Magnetic moments of Cs2Na4Ni2O5 (P42/mnm)

The starting structure is that of Rb2K4Co2O5 (P42/mnm), with Co replaced by Ni, K replaced by Na, and Rb replaced by Cs.

Method
VASP relaxed the atoms and the lattice in PBE+U, with PBE PAW potentials (O, Na_pv, Ni_pv, Cs_sv), a 520 eV cutoff, Gaussian smearing of 0.05 eV, U = 6.2 eV on Ni d and 4×4×2 k-points along the computed cell's own vectors. r2SCAN was run once at that geometry, with no U, from the same starting spins. The spins are collinear and spin–orbit coupling is left out, so no moment has an orbital part. An atom's moment is the part within a sphere round it, so the atoms' moments needn't add up to the cell's. In a test, such moments on V to Ni lay typically 0.2 to 0.4 μB from measured ordered moments. In a test, a search of spin orders like the one below ended with antiparallel spins for three in four known antiferromagnets, and with parallel ones for seven in eight ferromagnets.

Computing times, on virtual CPUs of a shared Intel Xeon server
Method | k-points | Work | Runs | Total CPU time
PBE+U (VASP) | 4×4×2 | 1 cell of 26 atoms, relaxed | 10 | 6.4 h
r2SCAN (VASP) | 4×4×2 | 1 cell of 26 atoms, fixed geometry | 1 | 1.7 h
A total includes any relaxation, mostly from another method's geometry, and further runs for band edges, spin states, other properties or references, whose cells and meshes can differ.

The PBE+U formation energy is against the pure elements, each relaxed by the same method but with no U on Ni. It includes the fitted corrections of Wang et al. (2021) that the Materials Project uses: −0.687 eV for each O and −2.541 eV for each Ni. In a test on known compounds, such values lay typically 0.05 eV per atom from measured enthalpies, and over 0.18 in one case of ten. It doesn't show whether the crystal is stable against other compounds.

Structure
The crystal is tetragonal (P42/mnm). Its 26-atom cell in extended XYZ format, in Å:
26
Lattice="6.6353 0 0 0 6.6353 0 0 0 10.2867" pbc="T T T"
O 0 0 5.143
O 3.318 3.318 0
O 1.85 1.85 3.459
O 4.786 4.786 3.459
O 1.85 1.85 6.828
O 5.167 1.468 8.602
O 1.468 5.167 8.602
O 1.468 5.167 1.685
O 4.786 4.786 6.828
O 5.167 1.468 1.685
Na 0 3.318 2.572
Na 0 3.318 7.715
Na 3.318 3.318 7.962
Na 0 0 2.819
Na 0 0 7.468
Na 3.318 3.318 2.325
Na 3.318 0 2.572
Na 3.318 0 7.715
Ni 4.639 1.996 0
Ni 1.322 1.322 5.143
Ni 5.314 5.314 5.143
Ni 1.996 4.639 0
Cs 5.348 5.348 0
Cs 4.605 2.031 5.143
Cs 2.031 4.605 5.143
Cs 1.287 1.287 0

Spin moments in μB, in the same order of atoms:
PBE+U: 0.00 0.00 0.10 −0.10 0.10 0.10 −0.10 −0.10 −0.10 0.10 0.00 0.00 0.00 0.00 0.00 0.00 0.00 0.00 1.58 1.58 −1.58 −1.58 0.00 0.00 0.00 0.00
r2SCAN: 0.00 0.00 0.17 −0.17 0.17 0.17 −0.17 −0.17 −0.17 0.17 0.00 0.00 0.00 0.00 0.00 0.00 0.00 0.00 1.35 1.35 −1.35 −1.35 0.00 0.00 0.00 0.00

Results
Property | Method and value
Net spin moment of the 26-atom cell | PBE+U gives 0.00 μB, r2SCAN gives 0.00 μB
Formation energy | PBE+U gives −1.304 eV/atom
Volume | PBE+U gives 17.42 Å³ per atom

In PBE+U the state given has antiparallel spins that cancel, and a gap at the computed k-points. Its spins started with sizes of 3 μB on Ni. The crystal was first relaxed from a start with parallel spins, and two other patterns of signs were then tried at that geometry. The lower lay 64 meV per atom of Ni below the first state, so it was relaxed in its turn and is the one given. The first had parallel spins, with a net moment of 8.00 μB for this cell. An order that wasn't tried may lie lower. The relaxation kept the symmetry of the atoms and their starting spins. Any distortions of under 0.02 Å were then averaged out.